Relaxed structures: SnP

One point defect at a time was put into SnP: Sn vacancy; P-on-Sn antisite; P vacancy. The perfect cell has 32 atoms. Its lattice was held, and the atoms relaxed.

A neutral Sn vacancy in SnP (Fm-3m), 32-atom cell, relaxed in PBE (Quantum ESPRESSO):
{"group": "Im-3m", "cell": {"a": 11.191}, "sites": [["P", "8c", 0.25, 0.25, 0.25], ["P", "12d", 0, 0.25, 0.5], ["P", "12e", 0, 0, 0.2586], ["Sn", "6b", 0, 0, 0.5], ["Sn", "24h", 0, 0.2485, 0.2485]]}

A neutral P-on-Sn antisite in SnP (Fm-3m), 32-atom cell, relaxed in PBE (Quantum ESPRESSO):
{"group": "R3m", "cell": {"a": 15.827, "c": 9.692}, "sites": [["P", "3a", 0, 0, 0.042], ["P", "3a", 0, 0, 0.499], ["P", "9b", 0.0004, 0.5002, 0.4987], ["P", "9b", 0.0737, 0.1475, 0.1532], ["P", "9b", 0.1692, 0.0846, 0.8263], ["P", "18c", 0.0828, 0.4146, 0.161], ["Sn", "9b", 0.0826, 0.1652, 0.6683], ["Sn", "9b", 0.1691, 0.0846, 0.338], ["Sn", "9b", 0.1696, 0.3393, 0.3405], ["Sn", "18c", 0.0002, 0.2471, 0.0002]]}

A neutral P vacancy in SnP (Fm-3m), 32-atom cell, relaxed in PBE (Quantum ESPRESSO):
{"group": "Im-3m", "cell": {"a": 11.191}, "sites": [["P", "6b", 0, 0, 0.5], ["P", "24h", 0, 0.2508, 0.2508], ["Sn", "8c", 0.25, 0.25, 0.25], ["Sn", "12d", 0, 0.25, 0.5], ["Sn", "12e", 0, 0, 0.2524]]}
